Relaxed structures: Tl2HfBr2I4

In Tl2HfBr2I4, every Tl atom was replaced by Li, Na, In or Cs. Each began in the structure of Tl2HfBr2I4, and the atoms and the lattice relaxed within its symmetry.

Tl2HfBr2I4 (C2/m), relaxed in HSE06 (our DFT code):
{"group": "C2/m", "cell": {"a": 13.599, "b": 8.206, "c": 8.154, "beta": 126.43}, "sites": [["Br", "4i", 0.2283, 0, 0.1455], ["Hf", "2a", 0, 0, 0], ["I", "8j", 0.0463, 0.2458, 0.2872], ["Tl", "4i", 0.242, 0, 0.7247]]}

Tl2HfBr2I4 (C2/m), relaxed in PBEsol (our DFT code):
{"group": "C2/m", "cell": {"a": 12.992, "b": 7.928, "c": 7.927, "beta": 127.57}, "sites": [["Br", "4i", 0.2425, 0, 0.3184], ["Hf", "2a", 0, 0, 0], ["I", "8j", 0.0449, 0.2514, 0.7973], ["Tl", "4i", 0.2436, 0, 0.7465]]}

Tl2HfBr2I4 (C2/m), relaxed in r2SCAN (our DFT code):
{"group": "C2/m", "cell": {"a": 13.303, "b": 8.111, "c": 8.106, "beta": 127.5}, "sites": [["Br", "4i", 0.2385, 0, 0.1653], ["Hf", "2a", 0, 0, 0], ["I", "8j", 0.0428, 0.2482, 0.2871], ["Tl", "4i", 0.2448, 0, 0.7441]]}

Tl2HfBr2I4 (C2/m), relaxed in TM (VASP):
{"group": "C2/m", "cell": {"a": 12.833, "b": 7.945, "c": 8.057, "beta": 128.25}, "sites": [["Br", "4i", 0.25, 0, 0.31], ["Hf", "2a", 0, 0, 0], ["I", "8j", 0.0386, 0.2503, 0.7921], ["Tl", "4i", 0.248, 0, 0.7278]]}

Li2HfBr2I4 (C2/m), unstable to distortion according to a learned potential, relaxed in PBEsol (our DFT code):
{"group": "C2/m", "cell": {"a": 12.656, "b": 7.952, "c": 6.905, "beta": 113.22}, "sites": [["Br", "4i", 0.1927, 0, 0.9514], ["Hf", "2a", 0, 0, 0], ["I", "8j", 0.086, 0.2523, 0.3128], ["Li", "4i", 0.215, 0, 0.6029]]}

Li2HfBr2I4 (C2/m), unstable to distortion according to a learned potential, relaxed in r2SCAN (our DFT code):
{"group": "C2/m", "cell": {"a": 12.839, "b": 8.1, "c": 7.034, "beta": 112.96}, "sites": [["Br", "4i", 0.1905, 0, 0.9479], ["Hf", "2a", 0, 0, 0], ["I", "8j", 0.0865, 0.249, 0.3091], ["Li", "4i", 0.2111, 0, 0.6025]]}

Li2HfBr2I4 (C2/m), unstable to distortion according to a learned potential, relaxed in TM (VASP):
{"group": "C2/m", "cell": {"a": 12.421, "b": 7.95, "c": 6.914, "beta": 114.24}, "sites": [["Br", "4i", 0.2029, 0, 0.9707], ["Hf", "2a", 0, 0, 0], ["I", "8j", 0.0828, 0.253, 0.314], ["Li", "4i", 0.2156, 0, 0.6139]]}

Na2HfBr2I4 (C2/m), unstable to distortion according to a learned potential, relaxed in PBEsol (our DFT code):
{"group": "C2/m", "cell": {"a": 12.454, "b": 8.052, "c": 7.521, "beta": 119.39}, "sites": [["Br", "4i", 0.2245, 0, 0.0659], ["Hf", "2a", 0, 0, 0], ["I", "8j", 0.062, 0.25, 0.3006], ["Na", "4i", 0.2236, 0, 0.6773]]}

Na2HfBr2I4 (C2/m), unstable to distortion according to a learned potential, relaxed in r2SCAN (our DFT code):
{"group": "C2/m", "cell": {"a": 12.438, "b": 8.234, "c": 7.643, "beta": 117.29}, "sites": [["Br", "4i", 0.2196, 0, 0.0418], ["Hf", "2a", 0, 0, 0], ["I", "8j", 0.0647, 0.2464, 0.2956], ["Na", "4i", 0.2201, 0, 0.66]]}

In2HfBr2I4 (C2/m), unstable to distortion according to a learned potential, relaxed in TM (VASP):
{"group": "C2/m", "cell": {"a": 12.799, "b": 7.912, "c": 7.989, "beta": 127.82}, "sites": [["Br", "4i", 0.2476, 0, 0.3149], ["Hf", "2a", 0, 0, 0], ["I", "8j", 0.0427, 0.2509, 0.7948], ["In", "4i", 0.2499, 0, 0.744]]}

Cs2HfBr2I4 (C2/m), relaxed in PBEsol (our DFT code):
{"group": "C2/m", "cell": {"a": 13.664, "b": 8.106, "c": 8.181, "beta": 126.75}, "sites": [["Br", "4i", 0.235, 0, 0.2587], ["Cs", "4i", 0.2491, 0, 0.7311], ["Hf", "2a", 0, 0, 0], ["I", "8j", 0.0138, 0.2475, 0.7683]]}

Cs2HfBr2I4 (C2/m), relaxed in r2SCAN (our DFT code):
{"group": "C2/m", "cell": {"a": 13.973, "b": 8.291, "c": 8.344, "beta": 126.66}, "sites": [["Br", "4i", 0.2311, 0, 0.2515], ["Cs", "4i", 0.2493, 0, 0.734], ["Hf", "2a", 0, 0, 0], ["I", "8j", 0.0117, 0.2442, 0.7688]]}

Cs2HfBr2I4 (C2/m), held on the lattice of Tl2HfBr2I4, relaxed in HSE06 (our DFT code):
{"group": "C2/m", "cell": {"a": 13.589, "b": 8.206, "c": 8.155, "beta": 126.43}, "sites": [["Br", "4i", 0.236, 0, 0.2173], ["Cs", "4i", 0.2497, 0.5, 0.2374], ["Hf", "2a", 0, 0, 0], ["I", "8j", 0.0098, 0.2458, 0.2564]]}

Cs2HfBr2I4 (C2/m), held on the lattice of Tl2HfBr2I4, relaxed in PBEsol (our DFT code):
{"group": "C2/m", "cell": {"a": 12.993, "b": 7.928, "c": 7.927, "beta": 127.57}, "sites": [["Br", "4i", 0.2482, 0, 0.2722], ["Cs", "4i", 0.2498, 0, 0.7303], ["Hf", "2a", 0, 0, 0], ["I", "8j", 0.0158, 0.2515, 0.7646]]}

Cs2HfBr2I4 (C2/m), held on the lattice of Tl2HfBr2I4, relaxed in r2SCAN (our DFT code):
{"group": "C2/m", "cell": {"a": 13.303, "b": 8.111, "c": 8.107, "beta": 127.5}, "sites": [["Br", "4i", 0.2438, 0, 0.2219], ["Cs", "4i", 0.2499, 0, 0.7674], ["Hf", "2a", 0, 0, 0], ["I", "8j", 0.0138, 0.2482, 0.2618]]}

Cs2HfBr2I4 (C2/m), held on the lattice of Tl2HfBr2I4, relaxed in TM (VASP):
{"group": "C2/m", "cell": {"a": 12.83, "b": 7.944, "c": 8.056, "beta": 128.25}, "sites": [["Br", "4i", 0.247, 0.5, 0.7193], ["Cs", "4i", 0.2486, 0, 0.7224], ["Hf", "2a", 0, 0, 0], ["I", "8j", 0.0209, 0.2504, 0.773]]}
